Relaxed structures: In2PSb

In In2PSb, one Sb atom in 9 was replaced by Ge or Te. All runs used one cell of 36 atoms, in which the atoms and the lattice relaxed.

Ge substituting for Sb in In2PSb (P3m1), 1 in 9, relaxed in PBE (Quantum ESPRESSO):
{"group": "R3m", "cell": {"a": 13.202, "c": 22.027}, "sites": [["Ge", "3a", 0, 0, 0.1743], ["In", "3a", 0, 0, 0.0527], ["In", "3a", 0, 0, 0.3777], ["In", "3a", 0, 0, 0.7101], ["In", "9b", 0.208, 0.104, 0.2246], ["In", "9b", 0.2214, 0.1107, 0.8946], ["In", "9b", 0.2216, 0.4431, 0.2257], ["In", "18c", 0.0005, 0.3336, 0.0441], ["P", "9b", 0.2207, 0.1104, 0.0113], ["P", "9b", 0.2216, 0.1108, 0.3422], ["P", "9b", 0.2221, 0.4441, 0.3429], ["Sb", "3a", 0, 0, 0.5079], ["Sb", "3a", 0, 0, 0.8408], ["Sb", "18c", 0.0026, 0.3337, 0.8414]]}

Te substituting for Sb in In2PSb (P3m1), 1 in 9, relaxed in PBE (Quantum ESPRESSO):
{"group": "R3m", "cell": {"a": 13.378, "c": 21.924}, "sites": [["In", "3a", 0, 0, 0.0362], ["In", "3a", 0, 0, 0.3775], ["In", "3a", 0, 0, 0.7122], ["In", "9b", 0.2187, 0.4375, 0.8932], ["In", "9b", 0.2208, 0.1104, 0.5604], ["In", "9b", 0.2217, 0.4434, 0.5586], ["In", "18c", 0.0004, 0.3334, 0.377], ["P", "9b", 0.2214, 0.4428, 0.6772], ["P", "9b", 0.2215, 0.1107, 0.3441], ["P", "9b", 0.2218, 0.1109, 0.6783], ["Sb", "3a", 0, 0, 0.5087], ["Sb", "3a", 0, 0, 0.8433], ["Sb", "18c", 0.0025, 0.3345, 0.175], ["Te", "3a", 0, 0, 0.1743]]}
